Relaxed structures: Bi4Te3

Biaxial strain was applied to Bi4Te3 in the (0001) plane. Positive strain is tensile. The atoms and the rest of the lattice relaxed, so that the only stress is the imposed one.

Bi4Te3 (R-3m), relaxed in PBE (VASP):
{"group": "R-3m", "cell": {"a": 4.509, "c": 42.926}, "sites": [["Bi", "6c", 0, 0, 0.1473], ["Bi", "6c", 0, 0, 0.2864], ["Te", "3a", 0, 0, 0], ["Te", "6c", 0, 0, 0.4199]]}

Bi4Te3 (R-3m), -3% biaxial strain in the (0001) plane, relaxed in PBE (VASP):
{"group": "R-3m", "cell": {"a": 4.374, "c": 44.659}, "sites": [["Bi", "6c", 0, 0, 0.1474], ["Bi", "6c", 0, 0, 0.2869], ["Te", "3a", 0, 0, 0], ["Te", "6c", 0, 0, 0.4193]]}

Bi4Te3 (R-3m), -1.5% biaxial strain in the (0001) plane, relaxed in PBE (VASP):
{"group": "R-3m", "cell": {"a": 4.441, "c": 43.743}, "sites": [["Bi", "6c", 0, 0, 0.1473], ["Bi", "6c", 0, 0, 0.2866], ["Te", "3a", 0, 0, 0], ["Te", "6c", 0, 0, 0.4197]]}

Bi4Te3 (R-3m), +1.5% biaxial strain in the (0001) plane, relaxed in PBE (VASP):
{"group": "R-3m", "cell": {"a": 4.577, "c": 42.141}, "sites": [["Bi", "6c", 0, 0, 0.1473], ["Bi", "6c", 0, 0, 0.2863], ["Te", "3a", 0, 0, 0], ["Te", "6c", 0, 0, 0.42]]}

Bi4Te3 (R-3m), +3% biaxial strain in the (0001) plane, relaxed in PBE (VASP):
{"group": "R-3m", "cell": {"a": 4.644, "c": 41.404}, "sites": [["Bi", "6c", 0, 0, 0.1474], ["Bi", "6c", 0, 0, 0.2862], ["Te", "3a", 0, 0, 0], ["Te", "6c", 0, 0, 0.4199]]}

Bi4Te3 (R-3m), +3% biaxial strain in the (0001) plane, other dimensions held, relaxed in PBE (VASP):
{"group": "R-3m", "cell": {"a": 4.644, "c": 42.922}, "sites": [["Bi", "6c", 0, 0, 0.1479], ["Bi", "6c", 0, 0, 0.2871], ["Te", "3a", 0, 0, 0], ["Te", "6c", 0, 0, 0.4179]]}
